Magnetic moments of Ag3MnI6O18 (P-1)

The starting structure is Crystallography Open Database 7211058.

VASP relaxed the atoms and the lattice in PBE+U, with PBE PAW potentials (O, Mn_pv, Ag, I), a 520 eV cutoff, Gaussian smearing of 0.05 eV, U = 3.9 eV on Mn d and 4×4×3 k-points along the computed cell's own vectors. r2SCAN was run once at that geometry, with no U, from the same starting spins. The spins are collinear and spin–orbit coupling is left out, so no moment has an orbital part. An atom's moment is the part within a sphere round it, so the atoms' moments needn't add up to the cell's. In a test, such moments on V to Ni lay typically 0.2 to 0.4 μB from measured ordered moments.

Computing times, on virtual CPUs of a shared Intel Xeon server
Method | k-points | Work | Runs | Total CPU time
PBE+U (VASP) | 4×4×3 | 1 cell of 28 atoms, relaxed | 2 | 2 h
r2SCAN (VASP) | 4×4×3 | 1 cell of 28 atoms, fixed geometry | 1 | 2.2 h
A total includes any relaxation, mostly from another method's geometry, and further runs for band edges, spin states, other properties or references, whose cells and meshes can differ.

The PBE+U formation energy is against the pure elements, each relaxed by the same method but with no U on Mn. It includes the fitted corrections of Wang et al. (2021) that the Materials Project uses: −0.687 eV for each O and −1.668 eV for each Mn. In a test on known compounds, such values lay typically 0.05 eV per atom from measured enthalpies, and over 0.18 in one case of ten. It doesn't show whether the crystal is stable against other compounds.

The crystal is triclinic (P-1). Its 28-atom cell in POSCAR format:
Ag3MnI6O18
1.0
6.6731 -0.0309 0.0191
1.0102 6.9318 0.0612
3.0973 2.5204 9.4087
O Mn Ag I
18 1 3 6
Direct
0.9019 0.8288 0.9869
0.0981 0.1712 0.0131
0.7623 0.8523 0.2729
0.2377 0.1477 0.7271
0.4655 0.832 0.1327
0.5345 0.168 0.8673
0.1284 0.5189 0.3327
0.8716 0.4811 0.6673
0.2586 0.5378 0.0412
0.7414 0.4622 0.9588
0.3547 0.1797 0.2425
0.6453 0.8203 0.7575
0.4936 0.3743 0.4133
0.5064 0.6257 0.5867
0.8437 0.3979 0.2015
0.1563 0.6021 0.7985
0.839 0.1685 0.4743
0.161 0.8315 0.5257
0 0.5 0
0.0712 0.9653 0.2985
0.9288 0.0347 0.7015
0.5 0 0.5
0.7012 0.967 0.1005
0.2988 0.033 0.8995
0.3684 0.4515 0.2025
0.6316 0.5485 0.7975
0.7749 0.4285 0.3864
0.2251 0.5715 0.6136

Spin moments in μB, in the same order of atoms:
PBE+U: 0.02 0.02 0.00 0.00 0.00 0.00 0.00 0.00 −0.04 −0.04 0.00 0.00 −0.01 −0.01 −0.02 −0.02 −0.01 −0.01 3.94 −0.01 −0.01 0.00 0.01 0.01 0.00 0.00 0.01 0.01
r2SCAN: 0.03 0.03 0.00 0.00 0.00 0.00 0.00 0.00 −0.02 −0.02 0.00 0.00 −0.01 −0.01 0.00 0.00 0.00 0.00 3.79 0.00 0.00 0.00 0.01 0.01 0.00 0.00 0.01 0.01

Net spin moment of the 28-atom cell: PBE+U gives 4.00 μB, r2SCAN gives 4.00 μB
Formation energy: PBE+U gives −0.861 eV/atom
Volume: PBE+U gives 15.50 Å³ per atom

In PBE+U the state given has parallel spins, and a gap at the computed k-points. Its spins started with sizes of 5 μB on Mn. The crystal was relaxed from a start with parallel spins. No other order was tried, so the true one is left open. The relaxation kept the symmetry of the atoms and their starting spins. Any distortions of under 0.02 Å were then averaged out.